Relaxed structures: Mn4C

A uniaxial stress strained Mn4C along [001]. Positive strain is tensile. The atoms and the rest of the lattice relaxed, so that the only stress is the imposed one.

Mn4C (Pm-3m), spin-polarized, relaxed in PBEsol (VASP) (doubtful):
{"group": "Pm-3m", "cell": {"a": 3.721}, "sites": [["C", "1b", 0.5, 0.5, 0.5], ["Mn", "1a", 0, 0, 0], ["Mn", "3c", 0, 0.5, 0.5]]}

Mn4C (Pm-3m), +1.2% uniaxial strain along [001], spin-polarized, relaxed in PBEsol (VASP) (doubtful):
{"group": "P4/mmm", "cell": {"a": 3.715, "c": 3.765}, "sites": [["C", "1d", 0.5, 0.5, 0.5], ["Mn", "1a", 0, 0, 0], ["Mn", "1c", 0.5, 0.5, 0], ["Mn", "2e", 0, 0.5, 0.5]]}

Mn4C (Pm-3m), +1.2% uniaxial strain along [001], spin-polarized, relaxed in r2SCAN (VASP) (doubtful):
{"group": "P4/mmm", "cell": {"a": 3.924, "c": 3.988}, "sites": [["C", "1d", 0.5, 0.5, 0.5], ["Mn", "1a", 0, 0, 0], ["Mn", "1c", 0.5, 0.5, 0], ["Mn", "2e", 0, 0.5, 0.5]]}

Mn4C (Pm-3m), +2.4% uniaxial strain along [001], spin-polarized, relaxed in PBEsol (VASP) (doubtful):
{"group": "P4/mmm", "cell": {"a": 3.711, "c": 3.81}, "sites": [["C", "1d", 0.5, 0.5, 0.5], ["Mn", "1a", 0, 0, 0], ["Mn", "1c", 0.5, 0.5, 0], ["Mn", "2e", 0, 0.5, 0.5]]}

Mn4C (Pm-3m), +2.4% uniaxial strain along [001], spin-polarized, relaxed in r2SCAN (VASP) (doubtful):
{"group": "P4/mmm", "cell": {"a": 3.916, "c": 4.035}, "sites": [["C", "1d", 0.5, 0.5, 0.5], ["Mn", "1a", 0, 0, 0], ["Mn", "1c", 0.5, 0.5, 0], ["Mn", "2e", 0, 0.5, 0.5]]}

Mn4C (Pm-3m), +3.6% uniaxial strain along [001], spin-polarized, relaxed in PBEsol (VASP) (doubtful):
{"group": "P4/mmm", "cell": {"a": 3.707, "c": 3.855}, "sites": [["C", "1d", 0.5, 0.5, 0.5], ["Mn", "1a", 0, 0, 0], ["Mn", "1c", 0.5, 0.5, 0], ["Mn", "2e", 0, 0.5, 0.5]]}

Mn4C (Pm-3m), +3.6% uniaxial strain along [001], spin-polarized, relaxed in r2SCAN (VASP) (doubtful):
{"group": "P4/mmm", "cell": {"a": 3.913, "c": 4.082}, "sites": [["C", "1d", 0.5, 0.5, 0.5], ["Mn", "1a", 0, 0, 0], ["Mn", "1c", 0.5, 0.5, 0], ["Mn", "2e", 0, 0.5, 0.5]]}

Mn4C (Pm-3m), +3.6% uniaxial strain along [001], other dimensions held, spin-polarized, relaxed in PBEsol (VASP) (doubtful):
{"group": "P4/mmm", "cell": {"a": 3.721, "c": 3.855}, "sites": [["C", "1d", 0.5, 0.5, 0.5], ["Mn", "1a", 0, 0, 0], ["Mn", "1c", 0.5, 0.5, 0], ["Mn", "2e", 0, 0.5, 0.5]]}

Mn4C (Pm-3m), +3.6% uniaxial strain along [001], other dimensions held, spin-polarized, relaxed in r2SCAN (VASP) (doubtful):
{"group": "P4/mmm", "cell": {"a": 3.94, "c": 4.082}, "sites": [["C", "1d", 0.5, 0.5, 0.5], ["Mn", "1a", 0, 0, 0], ["Mn", "1c", 0.5, 0.5, 0], ["Mn", "2e", 0, 0.5, 0.5]]}
